Crystal record: PbMg2Se3 (P-3m1)

This crystal was derived from PbSn2Se3 (P-3m1) by replacing Sn by Mg.

The geometry is from PBE (VASP, 500 eV cutoff) under symmetry constraints. Single-point runs followed with the hybrid HSE06 (VASP) and all-electron LDA (VWN)+SOC (FLEUR). Values from the machine-learned potential PET-MAD-S 1.6 follow a separate relaxation.

Computing times, on virtual CPUs of a shared server
Method | k-points | One run
PBE (VASP) | 7×7×2 | not given
LDA (VWN)+SOC (FLEUR) | 7×7×2 | 10 min on 1 CPU
r2SCAN (VASP) | 7×7×2 | not given
HSE06 (VASP) | 4×4×1 | not given
PET-MAD-S 1.6 | n/a | under 1 s on 1 CPU
One run is the wall time to compute the 6-atom cell from scratch, at fixed geometry with those k-points, plus any analysis of its bands, orbitals and charges, which differs between methods.

The crystal is trigonal (P-3m1). Its primitive cell in extended XYZ format, in Å:
6
Lattice="4.0424 0 0 -2.0212 3.5008 0 0 0 10.1068" pbc="T T T"
Se 0 2.334 1.998
Se 2.021 1.167 8.109
Se 0 0 5.053
Mg 0 2.334 6.617
Mg 2.021 1.167 3.49
Pb 0 0 0

Mg has 6 Se at 2.77 to 2.81 Å; Pb has 6 Se at 3.07 Å.

Property | Method and value
Band gap (eV) | PBE gives 1.03, HSE06 gives 1.61, LDA (VWN)+SOC gives 0.73
Formation energy (eV/atom) | PBE gives −0.981, PET-MAD-S 1.6 gives −1.173
Volume per atom (Å³) | PBE gives 23.84, PET-MAD-S 1.6 gives 23.41
Bulk modulus (GPa) | PBE gives 56, PET-MAD-S 1.6 gives 59
Harmonic-mean electron mass (m_e) | PBE gives 0.270, LDA (VWN)+SOC gives 0.270
Harmonic-mean hole mass (m_e) | PBE gives 0.29, LDA (VWN)+SOC gives 0.25
Shear modulus (GPa) | PBE gives 32, PET-MAD-S 1.6 gives 35
Debye temperature from elasticity (K) | PBE gives 272, PET-MAD-S 1.6 gives 283
Highest TO phonon at Γ (cm⁻¹) | PBE gives 286, PET-MAD-S 1.6 gives 308

In PBE the gap is indirect; the valence edge is mainly Se p; the conduction edge is mainly Mg s and Pb p.

At 0 K, PBE finds no imaginary vibration at the zone centre.